Relaxed structures: InAl2P3

In InAl2P3, a fraction x of the In atoms was replaced by Ga. Every composition used one cell of 12 atoms with 2 of these sites, and the atoms and the lattice relaxed.

InAl2P3 (Cc), relaxed in HSE06 (VASP):
{"group": "Cc", "cell": {"a": 6.86, "b": 11.898, "c": 6.856, "beta": 109.34}, "sites": [["Al", "4a", 0.4993, 0.2465, 0.9996], ["Al", "4a", 0.4999, 0.0828, 0.5002], ["In", "4a", 0.5, 0.4136, 0.5], ["P", "4a", 0.3632, 0.4072, 0.1097], ["P", "4a", 0.367, 0.2392, 0.6311], ["P", "4a", 0.3931, 0.0822, 0.1328]]}

InAl2P3 (Cc), relaxed in PBEsol (VASP):
{"group": "Cc", "cell": {"a": 6.853, "b": 11.883, "c": 6.851, "beta": 109.38}, "sites": [["Al", "4a", 0.4995, 0.2466, 0.9996], ["Al", "4a", 0.4996, 0.0827, 0.5002], ["In", "4a", 0.5, 0.4135, 0.4999], ["P", "4a", 0.3635, 0.4075, 0.1098], ["P", "4a", 0.3673, 0.2394, 0.6311], ["P", "4a", 0.3926, 0.0822, 0.1328]]}

InGaAl4P6 (P1), relaxed in PBEsol (VASP):
12
Lattice="3.3852 -5.8638 -0.0053 3.3863 5.8644 -0.006 -2.252 -0.0006 6.3915" pbc="T T T"
Ga 3.387 -4.853 -0.002
Al 3.387 2.903 -0.005
P 3.28 -0.98 2.351
P 0.061 1.086 2.364
P 3.446 2.82 2.358
Al 2.262 -2.927 3.193
Al 2.266 0.968 3.194
In 2.265 4.887 3.193
P 2.266 -2.923 5.576
P 2.272 0.967 5.577
P -1.138 -0.972 5.717
Al 1.134 -0.976 6.385

InGaAl4P6 (P1), relaxed in r2SCAN (VASP):
12
Lattice="3.3895 -5.8721 -0.0048 3.3909 5.8729 -0.0053 -2.2539 -0.0005 6.3983" pbc="T T T"
Ga 3.391 -4.859 -0.002
Al 3.388 -0.977 -0.004
Al 3.392 2.906 -0.003
P 3.28 -0.98 2.354
P 0.064 1.093 2.37
P 3.455 2.819 2.361
Al 2.266 -2.93 3.196
Al 2.27 0.97 3.196
In 2.269 4.894 3.195
P 2.272 -2.922 5.581
P 2.271 0.968 5.582
P -1.137 -0.979 5.726

GaAl2P3 (Cc), relaxed in HSE06 (VASP):
{"group": "Cc", "cell": {"a": 6.695, "b": 11.595, "c": 6.695, "beta": 109.48}, "sites": [["Al", "4a", 0.4994, "1/12", 0.4998], ["Al", "4a", 0.4997, 0.25, 0.9998], ["Ga", "4a", 0.4996, 0.4168, 0.4996], ["P", "4a", 0.3743, 0.4165, 0.1244], ["P", "4a", 0.3746, 0.2499, 0.625], ["P", "4a", 0.375, 0.0834, 0.125]]}

GaAl2P3 (Cc), relaxed in r2SCAN (VASP):
{"group": "Cc", "cell": {"a": 6.694, "b": 11.594, "c": 6.694, "beta": 109.48}, "sites": [["Al", "4a", 0.0002, 0.2499, 0.5003], ["Al", "4a", 0.0007, 0.4167, 0.0003], ["Ga", "4a", 0.0003, 0.0831, 0.0002], ["P", "4a", 0.1252, 0.4166, 0.3752], ["P", "4a", 0.1254, 0.2499, 0.8752], ["P", "4a", 0.1256, 0.0833, 0.3753]]}
